Relaxed structures: Ta2PdS6

One point defect at a time was put into Ta2PdS6: S vacancy (site 1 of 3); Ta vacancy; Pd-on-Ta antisite. The perfect cell has 27 atoms. Its lattice was held, and the atoms relaxed.

A neutral S vacancy (site 1 of 3) in Ta2PdS6 (C2/m), 27-atom cell, relaxed in PBE+D3(BJ) (VASP):
26
Lattice="-5.7943 -4.8678 -0.0856 -5.7943 4.8678 -0.0856 4.2637 0 -8.8684" pbc="T T T"
Pd -7.297 0 -8.957
S 0.504 -1.619 -7.812
S 0.504 1.619 -7.812
S -5.307 0 -7.629
S -2.512 -1.567 -6.875
S -8.327 0 -6.856
S -2.512 1.567 -6.875
Ta -0.803 -3.139 -6.386
Ta -0.623 0 -6.353
Ta -0.803 3.139 -6.386
S -5.297 -3.185 -4.962
S -5.297 3.185 -4.962
S -7.692 -1.581 -4.229
S -7.692 1.581 -4.229
S -1.982 0 -4.112
Ta -6.717 0 -2.656
Ta -0.844 -1.621 -2.596
Ta -0.844 1.621 -2.596
S -4.854 -1.58 -2.299
S -4.854 1.58 -2.299
S 0.965 0 -2.097
S -7.84 -1.636 -1.221
S -7.84 1.636 -1.221
S -1.985 0 -1.118
Pd -5.778 -1.608 -0.12
Pd -5.778 1.608 -0.12

A neutral Ta vacancy in Ta2PdS6 (C2/m), 27-atom cell, relaxed in PBE+D3(BJ) (VASP):
26
Lattice="-5.7943 -4.8678 -0.0856 -5.7943 4.8678 -0.0856 4.2637 0 -8.8684" pbc="T T T"
Pd -1.595 -1.615 -8.875
Pd 4.199 -0.008 -8.79
S 0.438 -1.566 -7.761
S -5.356 -0.057 -7.846
S 0.349 1.623 -7.819
S -2.595 -1.552 -6.78
S -2.573 1.623 -6.845
S -2.595 4.797 -6.78
Ta -6.577 -1.567 -6.445
Ta -0.783 -0.056 -6.36
S -6.594 1.623 -5.028
S -5.277 0.016 -4.806
S 0.355 1.623 -4.818
S -5.277 3.23 -4.806
S -7.839 -1.514 -4.143
S -2.045 -0.108 -4.057
Ta -6.57 -0.069 -2.634
Ta -0.959 1.623 -2.568
Ta -0.776 -1.554 -2.548
S -4.803 1.623 -2.194
S -4.863 -4.803 -2.134
S -4.863 -1.688 -2.134
S -7.883 1.623 -1.44
S -7.867 -1.614 -1.197
S -2.073 -0.008 -1.112
Pd -5.898 1.623 -0.133

A neutral Pd-on-Ta antisite in Ta2PdS6 (C2/m), 27-atom cell, relaxed in PBE+D3(BJ) (VASP):
27
Lattice="-5.7943 -4.8678 -0.0856 -5.7943 4.8678 -0.0856 4.2637 0 -8.8684" pbc="T T T"
S 0.603 -1.345 -7.97
S -5.413 0.179 -7.83
S 0.51 1.778 -7.814
S -2.344 -1.681 -6.878
S -2.548 4.771 -6.882
S -2.459 1.578 -6.81
Ta -6.462 -1.551 -6.401
Ta -0.587 0.014 -6.388
Pd -6.72 1.419 -6.046
S -5.353 3.125 -4.97
S -5.307 -3.258 -4.926
S -5.285 -0.03 -4.837
S -1.989 -0.024 -4.161
S -2.043 3.239 -4.115
S -2.123 -3.263 -3.971
Ta -6.673 -0.048 -2.661
Ta -0.885 1.592 -2.65
Ta -0.868 -1.625 -2.615
S -4.828 -1.645 -2.312
S 0.958 -0.003 -2.178
S -4.853 1.618 -2.234
S -7.799 -1.671 -1.21
S -2.062 -0.018 -1.197
S -7.824 1.604 -1.215
Pd -5.717 -1.591 -0.139
Pd -5.784 1.645 -0.085
Pd -0.043 -0.001 -0.038
